Relaxed structures: Pb6ZnSe7

A uniaxial stress strained Pb6ZnSe7 along [0001]. Positive strain is tensile. Indices refer to the conventional cell of the ordered crystal (R-3m). The atoms and the rest of the lattice relaxed, so that the only stress is the imposed one.

Pb6ZnSe7 (R-3m), +1.2% uniaxial strain along [0001], relaxed in PBEsol:
{"group": "R-3m", "cell": {"a": 4.206, "c": 73.666}, "sites": [["Pb", "6c", 0, 0, 0.0742], ["Pb", "6c", 0, 0, 0.2098], ["Pb", "6c", 0, 0, 0.3581], ["Se", "3a", 0, 0, 0], ["Se", "6c", 0, 0, 0.1488], ["Se", "6c", 0, 0, 0.2839], ["Se", "6c", 0, 0, 0.4322], ["Zn", "3b", 0, 0, 0.5]]}

Pb6ZnSe7 (R-3m), +2.4% uniaxial strain along [0001], relaxed in PBEsol:
{"group": "R-3m", "cell": {"a": 4.187, "c": 74.539}, "sites": [["Pb", "6c", 0, 0, 0.0742], ["Pb", "6c", 0, 0, 0.2099], ["Pb", "6c", 0, 0, 0.3581], ["Se", "3a", 0, 0, 0], ["Se", "6c", 0, 0, 0.1488], ["Se", "6c", 0, 0, 0.2839], ["Se", "6c", 0, 0, 0.4322], ["Zn", "3b", 0, 0, 0.5]]}

Pb6ZnSe7 (R-3m), +3.6% uniaxial strain along [0001], relaxed in PBEsol:
{"group": "R-3m", "cell": {"a": 4.169, "c": 75.413}, "sites": [["Pb", "6c", 0, 0, 0.0741], ["Pb", "6c", 0, 0, 0.2099], ["Pb", "6c", 0, 0, 0.358], ["Se", "3a", 0, 0, 0], ["Se", "6c", 0, 0, 0.1488], ["Se", "6c", 0, 0, 0.2839], ["Se", "6c", 0, 0, 0.4321], ["Zn", "3b", 0, 0, 0.5]]}

Pb6ZnSe7 (R-3m), +3.6% uniaxial strain along [0001], other dimensions held, relaxed in PBEsol:
{"group": "R-3m", "cell": {"a": 4.225, "c": 75.413}, "sites": [["Pb", "6c", 0, 0, 0.0741], ["Pb", "6c", 0, 0, 0.21], ["Pb", "6c", 0, 0, 0.358], ["Se", "3a", 0, 0, 0], ["Se", "6c", 0, 0, 0.1487], ["Se", "6c", 0, 0, 0.2839], ["Se", "6c", 0, 0, 0.4321], ["Zn", "3b", 0, 0, 0.5]]}
